Relaxed structures: Hf3TiC4

In Hf3TiC4, every C atom was replaced by B, Si or Ge. Each began in the structure of Hf3TiC4, and the atoms and the lattice relaxed within its symmetry.

Hf3TiC4 (Cmmm), relaxed in AM05 (VASP):
{"group": "Cmmm", "cell": {"a": 6.405, "b": 9.055, "c": 3.208}, "sites": [["C", "4g", 0.2425, 0, 0], ["C", "4j", 0, 0.2462, 0.5], ["Hf", "2c", 0, 0.5, 0.5], ["Hf", "4e", 0.25, 0.25, 0], ["Ti", "2d", 0, 0, 0.5]]}

Hf3TiB4 (Cmmm), relaxed in AM05 (VASP):
{"group": "Cmmm", "cell": {"a": 6.662, "b": 9.428, "c": 3.34}, "sites": [["B", "4g", 0.2365, 0, 0], ["B", "4j", 0, 0.243, 0.5], ["Hf", "2c", 0, 0.5, 0.5], ["Hf", "4e", 0.25, 0.25, 0], ["Ti", "2d", 0, 0, 0.5]]}

Hf3TiSi4 (Cmmm), relaxed in AM05 (VASP):
{"group": "Cmmm", "cell": {"a": 7.328, "b": 10.456, "c": 3.73}, "sites": [["Hf", "2c", 0, 0.5, 0.5], ["Hf", "4e", 0.25, 0.25, 0], ["Si", "4g", 0.2392, 0, 0], ["Si", "4j", 0, 0.2446, 0.5], ["Ti", "2d", 0, 0, 0.5]]}

Hf3TiGe4 (Cmmm), relaxed in AM05 (VASP):
{"group": "Cmmm", "cell": {"a": 7.499, "b": 10.618, "c": 3.763}, "sites": [["Ge", "4g", 0.2404, 0, 0], ["Ge", "4j", 0, 0.2451, 0.5], ["Hf", "2c", 0, 0.5, 0.5], ["Hf", "4e", 0.25, 0.25, 0], ["Ti", "2d", 0, 0, 0.5]]}

Hf3TiB4 (Cmmm), held on the lattice of Hf3TiC4, relaxed in PBEsol (Quantum ESPRESSO):
{"group": "Cmmm", "cell": {"a": 6.417, "b": 9.072, "c": 3.214}, "sites": [["B", "4g", 0.2343, 0, 0], ["B", "4j", 0, 0.2417, 0.5], ["Hf", "2c", 0, 0.5, 0.5], ["Hf", "4e", 0.25, 0.25, 0], ["Ti", "2d", 0, 0, 0.5]]}

Hf3TiB4 (Cmmm), held on the lattice of Hf3TiC4, relaxed in AM05 (VASP):
{"group": "Cmmm", "cell": {"a": 6.406, "b": 9.056, "c": 3.208}, "sites": [["B", "4g", 0.2345, 0, 0], ["B", "4j", 0, 0.2418, 0.5], ["Hf", "2c", 0, 0.5, 0.5], ["Hf", "4e", 0.25, 0.25, 0], ["Ti", "2d", 0, 0, 0.5]]}
